Relaxed structures: Al6N3As2Sb

In Al6N3As2Sb, every Sb atom was replaced by P or Bi. Each began in the structure of Al6N3As2Sb, and the atoms and the lattice relaxed within its symmetry.

Al6N3As2P (Cm), relaxed in r2SCAN (VASP):
{"group": "Cm", "cell": {"a": 11.689, "b": 3.503, "c": 9.841, "beta": 114.61}, "sites": [["Al", "2a", 0.0033, 0, 0.9478], ["Al", "2a", 0.0177, 0, 0.4957], ["Al", "2a", 0.1721, 0.5, 0.3764], ["Al", "2a", 0.1942, 0.5, 0.859], ["Al", "2a", 0.3045, 0, 0.1332], ["Al", "2a", 0.3076, 0, 0.679], ["As", "2a", 0.0038, 0.5, 0.1151], ["As", "2a", 0.4992, 0, 0.6432], ["N", "2a", 0.1716, 0, 0.9424], ["N", "2a", 0.1726, 0, 0.4798], ["N", "2a", 0.3255, 0.5, 0.7873], ["P", "2a", 0.3278, 0.5, 0.291]]}

Al6N3As2P (Cm), relaxed in PBEsol (VASP):
{"group": "Cm", "cell": {"a": 11.707, "b": 3.483, "c": 9.864, "beta": 114.57}, "sites": [["Al", "2a", 0.0031, 0, 0.9425], ["Al", "2a", 0.0178, 0, 0.4952], ["Al", "2a", 0.1724, 0.5, 0.3788], ["Al", "2a", 0.1953, 0.5, 0.8599], ["Al", "2a", 0.3038, 0, 0.1327], ["Al", "2a", 0.3064, 0, 0.6794], ["As", "2a", 0.0045, 0.5, 0.116], ["As", "2a", 0.4989, 0, 0.645], ["N", "2a", 0.172, 0, 0.9416], ["N", "2a", 0.1732, 0, 0.4802], ["N", "2a", 0.3251, 0.5, 0.7868], ["P", "2a", 0.3274, 0.5, 0.2919]]}

Al6N3As2Bi (Cm), unstable to distortion according to a learned potential, relaxed in PBEsol (VASP):
{"group": "Cm", "cell": {"a": 11.589, "b": 3.321, "c": 11.368, "beta": 111.7}, "sites": [["Al", "2a", 0.0285, 0, 0.504], ["Al", "2a", 0.1812, 0.5, 0.437], ["Al", "2a", 0.1857, 0.5, 0.8433], ["Al", "2a", 0.2911, 0, 0.0776], ["Al", "2a", 0.3155, 0, 0.6962], ["Al", "2a", 0.4884, 0.5, 0.9271], ["As", "2a", 0.003, 0.5, 0.649], ["As", "2a", 0.0039, 0.5, 0.0917], ["Bi", "2a", 0.3201, 0.5, 0.2871], ["N", "2a", 0.1582, 0, 0.9201], ["N", "2a", 0.1998, 0, 0.5276], ["N", "2a", 0.3246, 0.5, 0.7892]]}
